Relaxed structures: PbCrO4

Films of PbCrO4 with (010) faces were cut to different thicknesses. Each has the bulk's composition, and bare surfaces. Indices refer to the conventional cell of the ordered crystal (Cmmm). On the tetragonal axes of the simpler crystal in which Cr and Pb aren't told apart, (010) is of the type {110}. The in-plane lattice was held at the bulk's, and all atoms relaxed.

The (010) surface of PbCrO4 (Cmmm), 6.7 Å film, spin-polarized, relaxed in PBEsol (Quantum ESPRESSO):
12
Lattice="3.129 0 0 0 6.6727 0 0 0 18.6661" pbc="T T F"
O 1.564 0 6.406
Cr 0 0 7.35
O 0 1.933 7.396
O 0 4.74 7.396
Pb 1.564 3.336 7.884
O 1.564 0 8.67
O 1.564 3.336 9.996
Pb 1.564 0 10.782
O 0 1.403 11.27
Cr 0 3.336 11.316
O 0 5.269 11.27
O 1.564 3.336 12.26

The (010) surface of PbCrO4 (Cmmm), 10.1 Å film, spin-polarized, relaxed in PBEsol (Quantum ESPRESSO):
18
Lattice="3.129 0 0 0 6.6727 0 0 0 22.0265" pbc="T T F"
O 1.564 0 6.542
O 0 1.926 7.354
O 0 4.747 7.354
Cr 0 0 7.488
Pb 1.564 3.336 7.742
O 1.564 0 8.797
O 1.564 3.336 9.86
Pb 1.564 0 11.013
O 0 1.458 11.013
Cr 0 3.336 11.013
O 0 5.215 11.013
O 1.564 3.336 12.167
O 1.564 0 13.23
Pb 1.564 3.336 14.285
Cr 0 0 14.538
O 0 1.926 14.673
O 0 4.747 14.673
O 1.564 0 15.485

The (010) surface of PbCrO4 (Cmmm), 13.4 Å film, spin-polarized, relaxed in PBEsol (Quantum ESPRESSO):
24
Lattice="3.129 0 0 0 6.6727 0 0 0 25.387" pbc="T T F"
O 1.564 0 6.466
Cr 0 0 7.412
O 0 1.933 7.365
O 0 4.739 7.365
Pb 1.564 3.336 7.82
O 1.564 0 8.718
O 1.564 3.336 9.938
Pb 1.564 0 10.888
O 0 1.45 11.008
O 0 5.223 11.008
Cr 0 3.336 11.13
O 1.564 3.336 12.251
O 1.564 0 13.136
Cr 0 0 14.257
O 0 1.886 14.379
O 0 4.786 14.379
Pb 1.564 3.336 14.499
O 1.564 0 15.449
O 1.564 3.336 16.669
Pb 1.564 0 17.567
O 0 1.403 18.022
Cr 0 3.336 17.975
O 0 5.27 18.022
O 1.564 3.336 18.921
